Relaxed structures: Y3Pd12In

In Y3Pd12In, one Y atom in 6 (site 2 of 2) was replaced by Sc, Hf or Ta. All runs used one cell of 32 atoms, in which the atoms and the lattice relaxed.

Sc substituting for Y (site 2 of 2) in Y3Pd12In (P4/mmm), 1 in 6, relaxed in r2SCAN:
{"group": "I4mm", "cell": {"a": 5.752, "c": 32.309}, "sites": [["In", "2a", 0, 0, 0.2499], ["In", "2a", 0, 0, 0.748], ["Pd", "4b", 0, 0.5, 0.001], ["Pd", "4b", 0, 0.5, 0.1264], ["Pd", "4b", 0, 0.5, 0.249], ["Pd", "4b", 0, 0.5, 0.3736], ["Pd", "8c", 0.2454, 0.2454, 0.1884], ["Pd", "8c", 0.246, 0.246, 0.0649], ["Pd", "8c", 0.249, 0.249, 0.8094], ["Pd", "8c", 0.2494, 0.2494, 0.4373], ["Sc", "2a", 0, 0, 0.1273], ["Y", "2a", 0, 0, 0.0005], ["Y", "2a", 0, 0, 0.3727], ["Y", "2a", 0, 0, 0.5015], ["Y", "2a", 0, 0, 0.6271], ["Y", "2a", 0, 0, 0.8733]]}

Sc substituting for Y (site 2 of 2) in Y3Pd12In (P4/mmm), 1 in 6, relaxed in PBEsol:
{"group": "I4mm", "cell": {"a": 5.702, "c": 32.023}, "sites": [["In", "2a", 0, 0, 0.2499], ["In", "2a", 0, 0, 0.748], ["Pd", "4b", 0, 0.5, 0.001], ["Pd", "4b", 0, 0.5, 0.1265], ["Pd", "4b", 0, 0.5, 0.249], ["Pd", "4b", 0, 0.5, 0.3734], ["Pd", "8c", 0.2457, 0.2457, 0.1883], ["Pd", "8c", 0.2462, 0.2462, 0.0649], ["Pd", "8c", 0.2489, 0.2489, 0.8095], ["Pd", "8c", 0.2494, 0.2494, 0.4373], ["Sc", "2a", 0, 0, 0.1269], ["Y", "2a", 0, 0, 0.0005], ["Y", "2a", 0, 0, 0.3731], ["Y", "2a", 0, 0, 0.5014], ["Y", "2a", 0, 0, 0.6267], ["Y", "2a", 0, 0, 0.8736]]}

Hf substituting for Y (site 2 of 2) in Y3Pd12In (P4/mmm), 1 in 6, relaxed in r2SCAN:
{"group": "I4mm", "cell": {"a": 5.75, "c": 32.326}, "sites": [["Hf", "2a", 0, 0, 0.1271], ["In", "2a", 0, 0, 0.2503], ["In", "2a", 0, 0, 0.7478], ["Pd", "4b", 0, 0.5, 0.0012], ["Pd", "4b", 0, 0.5, 0.1265], ["Pd", "4b", 0, 0.5, 0.2488], ["Pd", "4b", 0, 0.5, 0.3735], ["Pd", "8c", 0.2439, 0.2439, 0.1879], ["Pd", "8c", 0.2451, 0.2451, 0.0653], ["Pd", "8c", 0.2486, 0.2486, 0.8094], ["Pd", "8c", 0.2493, 0.2493, 0.4374], ["Y", "2a", 0, 0, 0.0004], ["Y", "2a", 0, 0, 0.3728], ["Y", "2a", 0, 0, 0.5012], ["Y", "2a", 0, 0, 0.6271], ["Y", "2a", 0, 0, 0.8735]]}

Hf substituting for Y (site 2 of 2) in Y3Pd12In (P4/mmm), 1 in 6, relaxed in PBEsol:
{"group": "I4mm", "cell": {"a": 5.702, "c": 32.05}, "sites": [["Hf", "2a", 0, 0, 0.1266], ["In", "2a", 0, 0, 0.2502], ["In", "2a", 0, 0, 0.748], ["Pd", "4b", 0, 0.5, 0.0012], ["Pd", "4b", 0, 0.5, 0.1266], ["Pd", "4b", 0, 0.5, 0.249], ["Pd", "4b", 0, 0.5, 0.3734], ["Pd", "8c", 0.2447, 0.2447, 0.188], ["Pd", "8c", 0.2457, 0.2457, 0.0651], ["Pd", "8c", 0.2487, 0.2487, 0.8095], ["Pd", "8c", 0.2495, 0.2495, 0.4374], ["Y", "2a", 0, 0, 0.0004], ["Y", "2a", 0, 0, 0.3733], ["Y", "2a", 0, 0, 0.5011], ["Y", "2a", 0, 0, 0.6267], ["Y", "2a", 0, 0, 0.8739]]}

Ta substituting for Y (site 2 of 2) in Y3Pd12In (P4/mmm), 1 in 6, relaxed in r2SCAN:
{"group": "I4mm", "cell": {"a": 5.74, "c": 32.258}, "sites": [["In", "2a", 0, 0, 0.2505], ["In", "2a", 0, 0, 0.747], ["Pd", "4b", 0, 0.5, 0.0021], ["Pd", "4b", 0, 0.5, 0.1266], ["Pd", "4b", 0, 0.5, 0.2481], ["Pd", "4b", 0, 0.5, 0.3734], ["Pd", "8c", 0.2409, 0.2409, 0.1866], ["Pd", "8c", 0.2425, 0.2425, 0.0665], ["Pd", "8c", 0.2481, 0.2481, 0.8091], ["Pd", "8c", 0.249, 0.249, 0.4377], ["Ta", "2a", 0, 0, 0.1272], ["Y", "2a", 0, 0, 0.0005], ["Y", "2a", 0, 0, 0.373], ["Y", "2a", 0, 0, 0.5015], ["Y", "2a", 0, 0, 0.6269], ["Y", "2a", 0, 0, 0.8738]]}

Ta substituting for Y (site 2 of 2) in Y3Pd12In (P4/mmm), 1 in 6, relaxed in PBEsol:
{"group": "I4mm", "cell": {"a": 5.691, "c": 32.0}, "sites": [["In", "2a", 0, 0, 0.2503], ["In", "2a", 0, 0, 0.7472], ["Pd", "4b", 0, 0.5, 0.002], ["Pd", "4b", 0, 0.5, 0.1266], ["Pd", "4b", 0, 0.5, 0.2482], ["Pd", "4b", 0, 0.5, 0.3733], ["Pd", "8c", 0.2418, 0.2418, 0.1867], ["Pd", "8c", 0.2431, 0.2431, 0.0662], ["Pd", "8c", 0.2483, 0.2483, 0.8093], ["Pd", "8c", 0.2492, 0.2492, 0.4377], ["Ta", "2a", 0, 0, 0.1268], ["Y", "2a", 0, 0, 0.0005], ["Y", "2a", 0, 0, 0.3733], ["Y", "2a", 0, 0, 0.5013], ["Y", "2a", 0, 0, 0.6267], ["Y", "2a", 0, 0, 0.874]]}
